Relaxed structures: TaW2Mo5

The Ta and W atoms of TaW2Mo5 were arranged in different patterns on the sites that they share. All patterns used one cell of 16 atoms with 6 of these sites, and the atoms and the lattice relaxed.

TaW2Mo5 (I4/mmm), relaxed in TPSS (VASP):
{"group": "I4/mmm", "cell": {"a": 6.336, "c": 6.33}, "sites": [["Mo", "2b", 0, 0, 0.5], ["Mo", "8f", 0.25, 0.25, 0.25], ["Ta", "2a", 0, 0, 0], ["W", "4c", 0, 0.5, 0]]}

TaW2Mo5 (I4/mmm), relaxed in MS1 (VASP):
{"group": "I4/mmm", "cell": {"a": 6.323, "c": 6.318}, "sites": [["Mo", "2b", 0, 0, 0.5], ["Mo", "8f", 0.25, 0.25, 0.25], ["Ta", "2a", 0, 0, 0], ["W", "4c", 0, 0.5, 0]]}

TaW2Mo5 (P4/mmm), relaxed in PBEsol (Quantum ESPRESSO):
{"group": "P4/mmm", "cell": {"a": 6.295, "c": 6.3}, "sites": [["Mo", "1b", 0, 0, 0.5], ["Mo", "1c", 0.5, 0.5, 0], ["Mo", "8r", 0.2499, 0.2499, 0.2521], ["Ta", "2f", 0, 0.5, 0], ["W", "1a", 0, 0, 0], ["W", "1d", 0.5, 0.5, 0.5], ["W", "2e", 0, 0.5, 0.5]]}

TaW2Mo5 (P4/mmm), relaxed in TPSS (VASP):
{"group": "P4/mmm", "cell": {"a": 6.332, "c": 6.339}, "sites": [["Mo", "1b", 0, 0, 0.5], ["Mo", "1c", 0.5, 0.5, 0], ["Mo", "8r", 0.2499, 0.2499, 0.2525], ["Ta", "2f", 0, 0.5, 0], ["W", "1a", 0, 0, 0], ["W", "1d", 0.5, 0.5, 0.5], ["W", "2e", 0, 0.5, 0.5]]}

TaW2Mo5 (P4/mmm), relaxed in MS1 (VASP):
{"group": "P4/mmm", "cell": {"a": 6.32, "c": 6.325}, "sites": [["Mo", "1b", 0, 0, 0.5], ["Mo", "1c", 0.5, 0.5, 0], ["Mo", "8r", 0.2499, 0.2499, 0.2521], ["Ta", "2f", 0, 0.5, 0], ["W", "1a", 0, 0, 0], ["W", "1d", 0.5, 0.5, 0.5], ["W", "2e", 0, 0.5, 0.5]]}

TaW2Mo5 (P42/mmc), relaxed in PBEsol (Quantum ESPRESSO):
{"group": "P4_2/mmc", "cell": {"a": 6.298, "c": 6.298}, "sites": [["Mo", "2d", 0, 0.5, 0.5], ["Mo", "8n", 0.2521, 0.2521, 0.25], ["Ta", "2a", 0, 0, 0], ["W", "2b", 0.5, 0.5, 0], ["W", "2c", 0, 0.5, 0]]}

TaW2Mo5 (P42/mmc), relaxed in TPSS (VASP):
{"group": "P4_2/mmc", "cell": {"a": 6.335, "c": 6.335}, "sites": [["Mo", "2d", 0, 0.5, 0.5], ["Mo", "8n", 0.2525, 0.2525, 0.25], ["Ta", "2a", 0, 0, 0], ["W", "2b", 0.5, 0.5, 0], ["W", "2c", 0, 0.5, 0]]}

TaW2Mo5 (P42/mmc), relaxed in MS1 (VASP):
{"group": "P4_2/mmc", "cell": {"a": 6.323, "c": 6.322}, "sites": [["Mo", "2d", 0, 0.5, 0.5], ["Mo", "8n", 0.2521, 0.2521, 0.25], ["Ta", "2a", 0, 0, 0], ["W", "2b", 0.5, 0.5, 0], ["W", "2c", 0, 0.5, 0]]}
